Relaxed structures: Au3Cd

In Au3Cd, every Cd atom was replaced by Li or Zn. Each began in the structure of Au3Cd, and the atoms and the lattice relaxed within its symmetry.

Au3Li (Pm-3m), relaxed in optB88-vdW (SIESTA):
{"group": "Pm-3m", "cell": {"a": 4.075}, "sites": [["Au", "3c", 0, 0.5, 0.5], ["Li", "1a", 0, 0, 0]]}

Au3Zn (Pm-3m), relaxed in PBE (Quantum ESPRESSO):
{"group": "Pm-3m", "cell": {"a": 4.092}, "sites": [["Au", "3c", 0, 0.5, 0.5], ["Zn", "1a", 0, 0, 0]]}

Au3Zn (Pm-3m), relaxed in optB88-vdW (SIESTA):
{"group": "Pm-3m", "cell": {"a": 4.11}, "sites": [["Au", "3c", 0, 0.5, 0.5], ["Zn", "1a", 0, 0, 0]]}

Au3Zn (Pm-3m), held on the lattice of Au3Cd, relaxed in PBEsol (VASP):
{"group": "Pm-3m", "cell": {"a": 4.124}, "sites": [["Au", "3c", 0, 0.5, 0.5], ["Zn", "1a", 0, 0, 0]]}

Au3Zn (Pm-3m), held on the lattice of Au3Cd, relaxed in optB88-vdW (SIESTA):
{"group": "Pm-3m", "cell": {"a": 4.213}, "sites": [["Au", "3c", 0, 0.5, 0.5], ["Zn", "1a", 0, 0, 0]]}
